Crystal record: Ca4MoW2SeO16 (P2)

Ca4MoW2SeO16 was derived from CaWO4 (I41/a) by making a 2 + 2 superlattice of W and Mo (001) planes, then replacing 50% of the Mo by Se in an ordered pattern.

r2SCAN: meta-GGA DFT (VASP), gave the structure
HSE06: hybrid DFT (VASP), at the r2SCAN geometry
PBEsol: plane-wave DFT (Quantum ESPRESSO), relaxed for itself

Computing times, on virtual CPUs of a shared Intel Xeon server
Method | k-points | One run
r2SCAN (VASP) | 4×4×2 | not given
PBEsol (Quantum ESPRESSO) | 4×4×2 | 3.9 min on 16 CPUs
mBJ (VASP) | 4×4×2 | not given
HLE17 (VASP) | 4×4×2 | not given
HSE12s (VASP) | 3×3×1 | not given
HSE06 (VASP) | 3×3×1 | not given
One run is the wall time to compute the 24-atom cell from scratch, at fixed geometry with those k-points, plus any analysis of its bands, orbitals and charges, which differs between methods.

Spin-orbit coupling is left out of the properties listed below, though the crystal holds W.

The crystal is monoclinic, P2 (No. 3), with a = 5.208 Å, b = 11.425 Å, c = 5.213 Å, β = 90.0°. Its sites are O 2e (0.148, 0.1696, 0.279), 2e (0.349, 0.6642, 0.246), 2e (0.645, 0.0844, 0.244), 2e (0.149, 0.5834, 0.756), 2e (0.253, 0.4166, 0.144), 2e (0.254, 0.9159, 0.350), 2e (0.222, 0.3304, 0.647), 2e (0.746, 0.8354, 0.152); Ca 1c (1/2, 0.2501, 0), 1b (0, 3/4, 1/2), 1a (0, 0.0006, 0), 1d (1/2, 0.4993, 1/2); Se 1b (0, 0.2501, 1/2); W 1c (1/2, 0.7497, 0), 1d (1/2, 0.0023, 1/2); Mo 1a (0, 0.4983, 0).

At 0 K, the machine-learned potential PET-OMat-S finds no imaginary vibration at the zone centre.

Band gap (eV): r2SCAN gives 4.02, HSE06 gives 5.14, PBEsol gives 3.63
Formation energy (eV/atom): r2SCAN gives −2.595, PBEsol gives −2.438
Volume per atom (Å³): r2SCAN gives 12.92, PBEsol gives 12.60
Harmonic-mean hole mass (m_e): r2SCAN gives 2.50, PBEsol gives 2.40

In r2SCAN the gap is direct in this ordered cell; the valence edge is mainly O p; the conduction edge is mainly Mo d and O p.